Relaxed structures: ZrTiSnS6

In ZrTiSnS6, every Sn atom was replaced by V, Ge or Pt. Each began in the structure of ZrTiSnS6, and the atoms and the lattice relaxed within its symmetry.

ZrTiVS6 (P3m1), spin-polarized, relaxed in r2SCAN+D3(BJ):
{"group": "P3m1", "cell": {"a": 3.463, "c": 17.062}, "sites": [["S", "1b", "1/3", "2/3", 0.0859], ["S", "1b", "1/3", "2/3", 0.4082], ["S", "1b", "1/3", "2/3", 0.755], ["S", "1c", "2/3", "1/3", 0.2516], ["S", "1c", "2/3", "1/3", 0.5752], ["S", "1c", "2/3", "1/3", 0.9241], ["Ti", "1a", 0, 0, 0.005], ["V", "1a", 0, 0, 0.3299], ["Zr", "1a", 0, 0, 0.6651]]}

ZrTiVS6 (P3m1), spin-polarized, relaxed in rVV10:
{"group": "P3m1", "cell": {"a": 3.502, "c": 17.116}, "sites": [["S", "1b", "1/3", "2/3", 0.0865], ["S", "1b", "1/3", "2/3", 0.409], ["S", "1b", "1/3", "2/3", 0.7558], ["S", "1c", "2/3", "1/3", 0.2511], ["S", "1c", "2/3", "1/3", 0.5745], ["S", "1c", "2/3", "1/3", 0.9232], ["Ti", "1a", 0, 0, 0.0048], ["V", "1a", 0, 0, 0.3301], ["Zr", "1a", 0, 0, 0.6651]]}

ZrTiVS6 (P3m1), spin-polarized, relaxed in HSE06+D3(BJ):
{"group": "P3m1", "cell": {"a": 3.425, "c": 16.519}, "sites": [["S", "1b", "1/3", "2/3", 0.0875], ["S", "1b", "1/3", "2/3", 0.4105], ["S", "1b", "1/3", "2/3", 0.7584], ["S", "1c", "2/3", "1/3", 0.2499], ["S", "1c", "2/3", "1/3", 0.5727], ["S", "1c", "2/3", "1/3", 0.921], ["Ti", "1a", 0, 0, 0.0043], ["V", "1a", 0, 0, 0.3302], ["Zr", "1a", 0, 0, 0.6655]]}

ZrTiGeS6 (P3m1), relaxed in rVV10:
{"group": "P3m1", "cell": {"a": 3.552, "c": 17.262}, "sites": [["Ge", "1a", 0, 0, 0.33], ["S", "1b", "1/3", "2/3", 0.0823], ["S", "1b", "1/3", "2/3", 0.4108], ["S", "1b", "1/3", "2/3", 0.756], ["S", "1c", "2/3", "1/3", 0.2491], ["S", "1c", "2/3", "1/3", 0.5789], ["S", "1c", "2/3", "1/3", 0.9228], ["Ti", "1a", 0, 0, 0.0025], ["Zr", "1a", 0, 0, 0.6675]]}

ZrTiGeS6 (P3m1), relaxed in HSE06+D3(BJ):
{"group": "P3m1", "cell": {"a": 3.455, "c": 16.739}, "sites": [["Ge", "1a", 0, 0, 0.3306], ["S", "1b", "1/3", "2/3", 0.0833], ["S", "1b", "1/3", "2/3", 0.4108], ["S", "1b", "1/3", "2/3", 0.7585], ["S", "1c", "2/3", "1/3", 0.2503], ["S", "1c", "2/3", "1/3", 0.5768], ["S", "1c", "2/3", "1/3", 0.9203], ["Ti", "1a", 0, 0, 0.0017], ["Zr", "1a", 0, 0, 0.6677]]}

ZrTiPtS6 (P3m1), relaxed in HSE06+D3(BJ):
{"group": "P3m1", "cell": {"a": 3.501, "c": 16.092}, "sites": [["Pt", "1a", 0, 0, 0.3298], ["S", "1b", "1/3", "2/3", 0.0914], ["S", "1b", "1/3", "2/3", 0.4057], ["S", "1b", "1/3", "2/3", 0.7556], ["S", "1c", "2/3", "1/3", 0.254], ["S", "1c", "2/3", "1/3", 0.5691], ["S", "1c", "2/3", "1/3", 0.9243], ["Ti", "1a", 0, 0, 0.0078], ["Zr", "1a", 0, 0, 0.6624]]}

ZrTiVS6 (P3m1), held on the lattice of ZrTiSnS6, spin-polarized, relaxed in r2SCAN+D3(BJ):
{"group": "P3m1", "cell": {"a": 3.588, "c": 17.464}, "sites": [["S", "1b", "1/3", "2/3", 0.083], ["S", "1b", "1/3", "2/3", 0.4027], ["S", "1b", "1/3", "2/3", 0.7493], ["S", "1c", "2/3", "1/3", 0.2555], ["S", "1c", "2/3", "1/3", 0.5793], ["S", "1c", "2/3", "1/3", 0.9302], ["Ti", "1a", 0, 0, 0.0066], ["V", "1a", 0, 0, 0.3292], ["Zr", "1a", 0, 0, 0.6642]]}

ZrTiVS6 (P3m1), held on the lattice of ZrTiSnS6, spin-polarized, relaxed in rVV10:
{"group": "P3m1", "cell": {"a": 3.638, "c": 17.392}, "sites": [["S", "1b", "1/3", "2/3", 0.0834], ["S", "1b", "1/3", "2/3", 0.4041], ["S", "1b", "1/3", "2/3", 0.7506], ["S", "1c", "2/3", "1/3", 0.2548], ["S", "1c", "2/3", "1/3", 0.5786], ["S", "1c", "2/3", "1/3", 0.9285], ["Ti", "1a", 0, 0, 0.006], ["V", "1a", 0, 0, 0.3295], ["Zr", "1a", 0, 0, 0.6645]]}

ZrTiVS6 (P3m1), held on the lattice of ZrTiSnS6, spin-polarized, relaxed in HSE06+D3(BJ):
{"group": "P3m1", "cell": {"a": 3.543, "c": 16.869}, "sites": [["S", "1b", "1/3", "2/3", 0.0833], ["S", "1b", "1/3", "2/3", 0.4063], ["S", "1b", "1/3", "2/3", 0.7537], ["S", "1c", "2/3", "1/3", 0.2543], ["S", "1c", "2/3", "1/3", 0.5774], ["S", "1c", "2/3", "1/3", 0.9251], ["Ti", "1a", 0, 0, 0.0042], ["V", "1a", 0, 0, 0.3302], ["Zr", "1a", 0, 0, 0.6655]]}
